Relaxed structures: In3PAs2

The P and As atoms of In3PAs2 were arranged in different patterns on the sites that they share. All patterns used one cell of 12 atoms with 6 of these sites, and the atoms and the lattice relaxed.

In3PAs2 (started in I-4m2), relaxed in rev-vdW-DF2 (CP2K):
{"group": "F222", "cell": {"a": 6.112, "b": 6.113, "c": 18.356}, "sites": [["As", "8h", 0.25, 0.25, 0.5854], ["In", "4a", 0, 0, 0], ["In", "8g", 0, 0, 0.3294], ["P", "4c", 0.25, 0.25, 0.25]]}

In3PAs2 (C222), relaxed in rev-vdW-DF2 (CP2K):
{"group": "C222", "cell": {"a": 6.114, "b": 18.325, "c": 6.121}, "sites": [["As", "2b", 0, 0.5, 0], ["As", "2d", 0, 0, 0.5], ["As", "4g", 0, 0.1683, 0], ["In", "4k", 0.25, 0.25, 0.2618], ["In", "8l", 0.2453, 0.4146, 0.7471], ["P", "4h", 0, 0.3328, 0.5]]}

In3PAs2 (C2221), relaxed in rev-vdW-DF2 (CP2K):
{"group": "C222_1", "cell": {"a": 6.119, "b": 18.32, "c": 6.117}, "sites": [["As", "4b", 0, 0.2488, 0.25], ["As", "4b", 0, 0.4168, 0.75], ["In", "4a", 0.2416, 0, 0.5], ["In", "8c", 0.2448, 0.1646, 0.9905], ["P", "4b", 0, 0.0815, 0.75]]}
